Crystal record: LiMgLa2Rh2Si4 (C222)

This crystal was built from MgLaRhSi2 (I-4m2) by replacing 50% of the Mg by Li in an ordered pattern.

Our DFT code relaxed the cell in r2SCAN, with our DFT code's soft PAW datasets, plane waves to 500 eV, Gaussian smearing of 0.1 eV. A copy was also relaxed with the hybrid HSE06 (our DFT code), PBEsol (our DFT code) and the machine-learned potential MACE-MPA-0.

Computing times, on virtual CPUs of a shared AMD EPYC server
Method | k-points | One run
r2SCAN (our DFT code) | 7×6×7 | 2.1 min on 1 CPU
PBEsol (our DFT code) | 7×6×7 | 69 s on 1 CPU
MS-PBEl (VASP) | 7×6×7 | not given
r2SCAN+SOC (our DFT code) | 7×6×7 | 2.8 min on 2 CPUs
HSE06 (our DFT code) | 7×6×7 | 1.7 min on 8 CPUs
HSE03 (our DFT code) | 7×6×7 | 91 s on 8 CPUs
MACE-MPA-0 | n/a | under 1 s on 1 CPU
One run is the wall time to compute the 10-atom cell from scratch, at fixed geometry with those k-points, plus any analysis of its bands, orbitals and charges, which differs between methods.

HSE06 tends to make a metal's bands too wide and its moments too large, so a GGA is often nearer to measurement. The density of states is a broadened average over interpolated bands, and can be 20% or more from the value at the Fermi level itself.

The crystal is orthorhombic, C222 (No. 21), with a = 5.950 Å, b = 10.388 Å, c = 5.955 Å. Its sites are Li 2c (0, 1/2, 1/2); Mg 2a (0, 0, 0); Si 8l (0.257, 0.1322, 0.257); Rh 2d (0, 0, 1/2), 2b (0, 1/2, 0); La 4k (1/4, 1/4, 0.747).

Property | r2SCAN | HSE06 | PBEsol | MACE-MPA-0
Formation energy (eV/atom) | −0.768 | −0.820 | −0.752 | −0.750
Volume per atom (Å³) | 18.40 | 18.19 | 17.90 | 18.48
Bulk modulus (GPa) | 105 | 108 | 109 | 95
Density of states within 0.4 eV of E_F (states/eV per atom) | 0.57 | 0.48 | 0.61 | n/a
Shear modulus (GPa) | 55 | 55 | 53 | 48
Debye temperature from elasticity (K) | 392 | 391 | 384 | 365

It has no band gap in r2SCAN. It has none in HSE06 or HSE03 either.

At 0 K, PBEsol finds no imaginary vibration at the zone centre. Its r2SCAN energy of mixing from MgLaRhSi2 and LiLaRhSi2 in the I-4m2 structure is +12 meV/atom.